Relaxed structures: Sn

The outermost plane of Sn on both faces of a (110) film of Sn was replaced by Si, Ge or In. The film has 5 atoms in its cell. They relaxed, at the in-plane lattice that an earlier step gave it.

A (110) film of Sn, about 10 Å thick, relaxed in PBE (Quantum ESPRESSO):
5
Lattice="3.2199 0 0 -1.6099 4.182 0 0 0 21.3893" pbc="T T F"
Sn -0.805 2.091 6.594
Sn 1.61 0 8.566
Sn 0.805 2.091 10.695
Sn 0 0 12.824
Sn -0.805 2.091 14.795

A (110) film of Sn, about 10 Å thick, with Si for the outermost Sn, relaxed in PBE (Quantum ESPRESSO):
5
Lattice="3.2199 0 0 -1.6099 4.182 0 0 0 21.1745" pbc="T T F"
Si -0.805 2.091 6.777
Sn 1.61 0 8.346
Sn 0.805 2.091 10.587
Sn 0 0 12.828
Si -0.805 2.091 14.397

A (110) film of Sn, about 10 Å thick, with Ge for the outermost Sn, relaxed in PBE (Quantum ESPRESSO):
5
Lattice="3.2199 0 0 -1.6099 4.182 0 0 0 21.1745" pbc="T T F"
Ge -0.805 2.091 6.684
Sn 1.61 0 8.373
Sn 0.805 2.091 10.587
Sn 0 0 12.802
Ge -0.805 2.091 14.49

A (110) film of Sn, about 10 Å thick, with In for the outermost Sn, relaxed in PBE (Quantum ESPRESSO):
5
Lattice="3.2199 0 0 -1.6099 4.182 0 0 0 21.1745" pbc="T T F"
In -0.805 2.091 6.338
Sn 1.61 0 8.474
Sn 0.805 2.091 10.587
Sn 0 0 12.701
In -0.805 2.091 14.836
